Relaxed structures: Mg3ZnS4

In Mg3ZnS4, every Zn atom was replaced by Cu or Cd. Each began in the structure of Mg3ZnS4, and the atoms and the lattice relaxed within its symmetry.

Mg3CdS4 (P-6m2), relaxed in PBEsol (VASP):
{"group": "P-6m2", "cell": {"a": 4.317, "c": 10.765}, "sites": [["Cd", "1f", "2/3", "1/3", 0.5], ["Mg", "1e", "2/3", "1/3", 0], ["Mg", "2h", "1/3", "2/3", 0.2435], ["S", "1c", "1/3", "2/3", 0], ["S", "1d", "1/3", "2/3", 0.5], ["S", "2i", "2/3", "1/3", 0.2426]]}

Mg3CdS4 (P-6m2), held on the lattice of Mg3ZnS4, relaxed in PBEsol (VASP):
{"group": "P-6m2", "cell": {"a": 4.22, "c": 10.574}, "sites": [["Cd", "1f", "2/3", "1/3", 0.5], ["Mg", "1e", "2/3", "1/3", 0], ["Mg", "2h", "1/3", "2/3", 0.2442], ["S", "1c", "1/3", "2/3", 0], ["S", "1d", "1/3", "2/3", 0.5], ["S", "2i", "2/3", "1/3", 0.2426]]}
